Crystal record: La3LuS4 (Pm-3m)

This crystal was derived from LaS (Fm-3m) by replacing 25% of the La by Lu in an ordered pattern.

The geometry is from PBEsol (VASP, 500 eV cutoff) under symmetry constraints. Values from the machine-learned potential PET-OMat-S and r2SCAN+rVV10 (VASP) follow a separate relaxation.

Computing times, on virtual CPUs of a shared server
Method | k-points | One run
PBEsol (VASP) | 7×7×7 | 2.5 min on 2 CPUs
r2SCAN+rVV10 (VASP) | 7×7×7 | 2.4 min on 16 CPUs
PET-OMat-S | n/a | under 1 s on 1 CPU
One run is the wall time to compute the 8-atom cell from scratch, at fixed geometry with those k-points, plus any analysis of its bands, orbitals and charges, which differs between methods.

The formation energy's elemental references include the S8 molecule. The density of states is a broadened average over interpolated bands, and can be 20% or more from the value at the Fermi level itself.

{"space_group": "Pm-3m (No. 221)", "abc_angstrom": [5.702, 5.702, 5.702], "angles": [90, 90, 90], "sites": [["S", "1b", 0.5, 0.5, 0.5], ["S", "3d", 0, 0, 0.5], ["Lu", "1a", 0, 0, 0], ["La", "3c", 0, 0.5, 0.5]]}

Formation energy (eV/atom): PBEsol gives −2.103, PET-OMat-S gives −2.031
Volume per atom (Å³): PBEsol gives 23.18, PET-OMat-S gives 24.07, r2SCAN+rVV10 gives 23.85
Bulk modulus (GPa): PBEsol gives 94, PET-OMat-S gives 80
Density of states within 0.4 eV of E_F (states/eV per atom): PBEsol gives 0.51, r2SCAN+rVV10 gives 0.50
Shear modulus (GPa): PBEsol gives 43, PET-OMat-S gives 29
Debye temperature from elasticity (K): PBEsol gives 303, PET-OMat-S gives 251

It has no band gap in PBEsol, and the states at the Fermi level are mainly La d, La f and Lu d. PBEsol in the program GPAW has no result, as it didn't converge within the allowed steps.

At 0 K, PBEsol finds no imaginary vibration at the zone centre. Its PBEsol energy of mixing from LaS and LuS in the Fm-3m structure is +66 meV/atom.